Relaxed structures: Zr3Al3C5

Biaxial strain was applied to Zr3Al3C5 in the (0001) plane. Positive strain is tensile. Indices refer to the conventional cell of the ordered crystal (P63/mmc). The atoms and the rest of the lattice relaxed, so that the only stress is the imposed one.

Zr3Al3C5 (P63/mmc), -1% biaxial strain in the (0001) plane, relaxed in r2SCAN:
{"group": "P6_3/mmc", "cell": {"a": 3.315, "c": 27.773}, "sites": [["Al", "2b", 0, 0, 0.25], ["Al", "4f", "1/3", "2/3", 0.1775], ["C", "2c", "1/3", "2/3", 0.25], ["C", "4e", 0, 0, 0.1524], ["C", "4f", "1/3", "2/3", 0.0501], ["Zr", "2a", 0, 0, 0], ["Zr", "4f", "1/3", "2/3", 0.5956]]}

Zr3Al3C5 (P63/mmc), -1% biaxial strain in the (0001) plane, relaxed in PBEsol:
{"group": "P6_3/mmc", "cell": {"a": 3.3, "c": 27.604}, "sites": [["Al", "2b", 0, 0, 0.25], ["Al", "4f", "1/3", "2/3", 0.1768], ["C", "2c", "1/3", "2/3", 0.25], ["C", "4e", 0, 0, 0.1513], ["C", "4f", "1/3", "2/3", 0.0498], ["Zr", "2a", 0, 0, 0], ["Zr", "4f", "1/3", "2/3", 0.5953]]}

Zr3Al3C5 (P63/mmc), +1% biaxial strain in the (0001) plane, relaxed in r2SCAN:
{"group": "P6_3/mmc", "cell": {"a": 3.382, "c": 27.501}, "sites": [["Al", "2b", 0, 0, 0.25], ["Al", "4f", "1/3", "2/3", 0.1773], ["C", "2c", "1/3", "2/3", 0.25], ["C", "4e", 0, 0, 0.1526], ["C", "4f", "1/3", "2/3", 0.0502], ["Zr", "2a", 0, 0, 0], ["Zr", "4f", "1/3", "2/3", 0.5955]]}

Zr3Al3C5 (P63/mmc), +1% biaxial strain in the (0001) plane, relaxed in PBEsol:
{"group": "P6_3/mmc", "cell": {"a": 3.367, "c": 27.314}, "sites": [["Al", "2b", 0, 0, 0.25], ["Al", "4f", "1/3", "2/3", 0.1766], ["C", "2c", "1/3", "2/3", 0.25], ["C", "4e", 0, 0, 0.1516], ["C", "4f", "1/3", "2/3", 0.0499], ["Zr", "2a", 0, 0, 0], ["Zr", "4f", "1/3", "2/3", 0.5952]]}

Zr3Al3C5 (P63/mmc), +2% biaxial strain in the (0001) plane, relaxed in r2SCAN:
{"group": "P6_3/mmc", "cell": {"a": 3.415, "c": 27.368}, "sites": [["Al", "2b", 0, 0, 0.25], ["Al", "4f", "1/3", "2/3", 0.1772], ["C", "2c", "1/3", "2/3", 0.25], ["C", "4e", 0, 0, 0.1527], ["C", "4f", "1/3", "2/3", 0.0503], ["Zr", "2a", 0, 0, 0], ["Zr", "4f", "1/3", "2/3", 0.5955]]}

Zr3Al3C5 (P63/mmc), +2% biaxial strain in the (0001) plane, relaxed in PBEsol:
{"group": "P6_3/mmc", "cell": {"a": 3.4, "c": 27.171}, "sites": [["Al", "2b", 0, 0, 0.25], ["Al", "4f", "1/3", "2/3", 0.1765], ["C", "2c", "1/3", "2/3", 0.25], ["C", "4e", 0, 0, 0.1517], ["C", "4f", "1/3", "2/3", 0.0499], ["Zr", "2a", 0, 0, 0], ["Zr", "4f", "1/3", "2/3", 0.5952]]}

Zr3Al3C5 (P63/mmc), +2% biaxial strain in the (0001) plane, other dimensions held, relaxed in r2SCAN:
{"group": "P6_3/mmc", "cell": {"a": 3.415, "c": 27.637}, "sites": [["Al", "2b", 0, 0, 0.25], ["Al", "4f", "1/3", "2/3", 0.1772], ["C", "2c", "1/3", "2/3", 0.25], ["C", "4e", 0, 0, 0.1525], ["C", "4f", "1/3", "2/3", 0.0502], ["Zr", "2a", 0, 0, 0], ["Zr", "4f", "1/3", "2/3", 0.5953]]}

Zr3Al3C5 (P63/mmc), +2% biaxial strain in the (0001) plane, other dimensions held, relaxed in PBEsol:
{"group": "P6_3/mmc", "cell": {"a": 3.4, "c": 27.458}, "sites": [["Al", "2b", 0, 0, 0.25], ["Al", "4f", "1/3", "2/3", 0.1764], ["C", "2c", "1/3", "2/3", 0.25], ["C", "4e", 0, 0, 0.1514], ["C", "4f", "1/3", "2/3", 0.0498], ["Zr", "2a", 0, 0, 0], ["Zr", "4f", "1/3", "2/3", 0.5949]]}
